Crystal record: Er9W4Mn (P63/mmc)

The starting structure is that of Hf9Mo4Fe (P63/mmc), with Hf replaced by Er, Fe replaced by Mn, and Mo replaced by W.

Method
VASP relaxed the atoms and the lattice in PBE, with PBE PAW potentials (Mn_pv, Er_3, W_sv), a 520 eV cutoff, Gaussian smearing of 0.1 eV and 3×3×3 k-points along the computed cell's own vectors. The spins are collinear and spin–orbit coupling is left out, so no moment has an orbital part. An atom's moment is the part within a sphere round it, so the atoms' moments needn't add up to the cell's. In a test, such moments on V to Ni lay typically 0.2 to 0.4 μB from measured ordered moments. In a test, a search of spin orders like the one below ended with antiparallel spins for three in four known antiferromagnets, and with parallel ones for seven in eight ferromagnets.

Computing times, on virtual CPUs of a shared server
Method | k-points | Work | Runs | Total CPU time
PBE (VASP) | 3×3×3 | 1 cell of 28 atoms, relaxed | 11 | 14 h
A total includes any relaxation, mostly from another method's geometry, and further runs for band edges, spin states, other properties or references, whose cells and meshes can differ.

The 4f electrons of Er are frozen in the core, as in Er³⁺, so no computed moment includes theirs. By Hund's rules the free ion has 9 μB, from spin and orbit together, and a crystal's field can lower that. The PBE formation energy is against the pure elements, each relaxed by the same method, and has no fitted corrections. In a test on known compounds, such values lay typically 0.05 eV per atom from measured enthalpies, and over 0.18 in one case of ten.

Results
Net spin moment of the 28-atom cell, without the 4f electrons of Er: PBE gives 0.02 μB
Formation energy: PBE gives 0.224 eV/atom
Volume: PBE gives 24.03 Å³ per atom

In PBE the state given has antiparallel spins that cancel, and no gap or one of under 0.1 eV. Its spins started with sizes of 4 μB on Mn. The crystal was first relaxed from a start with parallel spins, and one other pattern of signs was then tried at that geometry. That lay 23 meV per atom of Mn below the first state, so it was relaxed in its turn and is the one given. The first had parallel spins, with a net moment of 4.08 μB for this cell. An order that wasn't tried may lie lower. The relaxation kept the symmetry of the atoms and their starting spins. Any distortions of under 0.02 Å were then averaged out.

As the formation energy is positive, the crystal is unstable against its elements in this method.

Structure
The crystal is hexagonal (P63/mmc). Its 28-atom cell in fractional coordinates:
a, b, c = 9.401, 9.401, 8.793 Å; α, β, γ = 90°, 90°, 120°
Mn 0.3333 0.6667 0.25
Mn 0.6667 0.3333 0.75
Er 0.1946 0.8054 0.4433
Er 0.1946 0.3893 0.4433
Er 0.6107 0.8054 0.4433
Er 0.8054 0.1946 0.5567
Er 0.8054 0.6107 0.5567
Er 0.3893 0.1946 0.5567
Er 0.8054 0.1946 0.9433
Er 0.8054 0.6107 0.9433
Er 0.3893 0.1946 0.9433
Er 0.1946 0.8054 0.0567
Er 0.1946 0.3893 0.0567
Er 0.6107 0.8054 0.0567
Er 0.5397 0.4603 0.25
Er 0.5397 0.0795 0.25
Er 0.9205 0.4603 0.25
Er 0.4603 0.5397 0.75
Er 0.4603 0.9205 0.75
Er 0.0795 0.5397 0.75
W 0.8981 0.1019 0.25
W 0.8981 0.7962 0.25
W 0.2038 0.1019 0.25
W 0.1019 0.8981 0.75
W 0.1019 0.2038 0.75
W 0.7962 0.8981 0.75
W 0 0 0.5
W 0 0 0

Spin moments in μB, without the 4f electrons of Er, in the same order of atoms:
PBE: −2.70 2.70 0.10 0.10 0.10 −0.10 −0.10 −0.10 −0.10 −0.10 −0.10 0.10 0.10 0.10 0.09 0.09 0.09 −0.09 −0.09 −0.09 −0.03 −0.03 −0.03 0.03 0.03 0.03 0.00 0.00